Relaxed structures: RhNi2Zn3

Films of RhNi2Zn3 with (101) faces were cut to different thicknesses. Each has the bulk's composition, and bare surfaces. Indices refer to the conventional cell of the ordered crystal (P4/mmm). On the cubic axes of the simpler crystal in which Ni and Rh aren't told apart, (101) is of the type {310}. The in-plane lattice was held at the bulk's, and all atoms relaxed.

The (101) surface of RhNi2Zn3 (P4/mmm), 5.5 Å film, relaxed in r2SCAN:
12
Lattice="9.0179 0 0 0 2.9237 0 0 0 17.6386" pbc="T T F"
Zn 0.887 1.462 6.59
Ni 5.419 0 6.886
Rh 7.99 0 7.222
Zn 3.553 1.462 7.362
Ni 1.842 0 8.352
Zn 6.292 1.462 8.549
Zn 8.886 1.462 9.09
Ni 4.318 0 9.286
Zn 2.607 1.462 10.277
Rh 7.188 0 10.416
Ni 0.741 0 10.753
Zn 5.273 1.462 11.048

The (101) surface of RhNi2Zn3 (P4/mmm), 5.5 Å film, relaxed in PBEsol:
12
Lattice="8.9753 0 0 0 2.9169 0 0 0 17.6386" pbc="T T F"
Zn 0.887 1.458 6.597
Ni 5.403 0 6.887
Rh 7.944 0 7.221
Zn 3.534 1.458 7.355
Ni 1.836 0 8.363
Zn 6.262 1.458 8.555
Zn 8.845 1.458 9.083
Ni 4.295 0 9.276
Zn 2.597 1.458 10.283
Rh 7.162 0 10.417
Ni 0.728 0 10.752
Zn 5.244 1.458 11.042

The (101) surface of RhNi2Zn3 (P4/mmm), 8.3 Å film, relaxed in r2SCAN:
18
Lattice="9.0179 0 0 0 2.9237 0 0 0 20.3973" pbc="T T F"
Zn 0.856 1.462 6.633
Ni 5.355 0 6.743
Zn 3.521 1.462 7.325
Rh 8.026 0 7.427
Ni 1.823 0 8.351
Zn 6.171 1.462 8.389
Ni 4.333 0 9.222
Zn 0.007 1.462 9.299
Rh 7.113 0 10.199
Zn 2.604 1.462 10.199
Zn 5.201 1.462 11.098
Ni 0.874 0 11.176
Ni 3.385 0 12.047
Zn 8.054 1.462 12.008
Rh 6.199 0 12.97
Zn 1.687 1.462 13.072
Ni 8.87 0 13.655
Zn 4.351 1.462 13.764

The (101) surface of RhNi2Zn3 (P4/mmm), 8.3 Å film, relaxed in PBEsol:
18
Lattice="8.9753 0 0 0 2.9169 0 0 0 20.3973" pbc="T T F"
Zn 0.857 1.458 6.638
Ni 5.363 0 6.728
Zn 3.521 1.458 7.315
Rh 7.988 0 7.444
Ni 1.825 0 8.35
Zn 6.135 1.458 8.395
Ni 4.309 0 9.222
Zn 0.016 1.458 9.306
Rh 7.079 0 10.199
Zn 2.592 1.458 10.199
Zn 5.167 1.458 11.091
Ni 0.874 0 11.176
Ni 3.358 0 12.047
Zn 8.024 1.458 12.002
Rh 6.171 0 12.953
Zn 1.662 1.458 13.083
Ni 8.795 0 13.669
Zn 4.326 1.458 13.759

The (101) surface of RhNi2Zn3 (P4/mmm), 11.0 Å film, relaxed in r2SCAN:
24
Lattice="9.0179 0 0 0 2.9237 0 0 0 23.1559" pbc="T T F"
Zn 0.83 1.462 6.617
Ni 5.379 0 6.795
Zn 3.513 1.462 7.273
Rh 8.005 0 7.419
Ni 1.823 0 8.32
Zn 6.193 1.462 8.46
Ni 4.294 0 9.171
Zn 0.005 1.462 9.27
Zn 2.575 1.462 10.19
Rh 7.171 0 10.276
Zn 5.173 1.462 11.001
Ni 0.83 0 11.15
Ni 3.425 0 12.006
Zn 8.1 1.462 12.155
Rh 6.102 0 12.88
Zn 1.681 1.462 12.966
Zn 4.25 1.462 13.886
Ni 8.979 0 13.985
Zn 7.08 1.462 14.696
Ni 2.432 0 14.836
Rh 5.268 0 15.737
Zn 0.742 1.462 15.883
Ni 7.894 0 16.361
Zn 3.425 1.462 16.539

The (101) surface of RhNi2Zn3 (P4/mmm), 11.0 Å film, relaxed in PBEsol:
24
Lattice="8.9753 0 0 0 2.9169 0 0 0 23.1559" pbc="T T F"
Zn 0.832 1.458 6.617
Ni 5.385 0 6.797
Zn 3.509 1.458 7.258
Rh 7.97 0 7.437
Ni 1.826 0 8.317
Zn 6.167 1.458 8.477
Ni 4.272 0 9.16
Zn 0.019 1.458 9.276
Zn 2.565 1.458 10.188
Rh 7.151 0 10.288
Zn 5.145 1.458 10.987
Ni 0.827 0 11.152
Ni 3.408 0 12.004
Zn 8.065 1.458 12.169
Rh 6.06 0 12.868
Zn 1.67 1.458 12.967
Zn 4.216 1.458 13.88
Ni 8.939 0 13.996
Zn 7.043 1.458 14.679
Ni 2.409 0 14.839
Rh 5.24 0 15.719
Zn 0.726 1.458 15.898
Ni 7.825 0 16.359
Zn 3.403 1.458 16.539
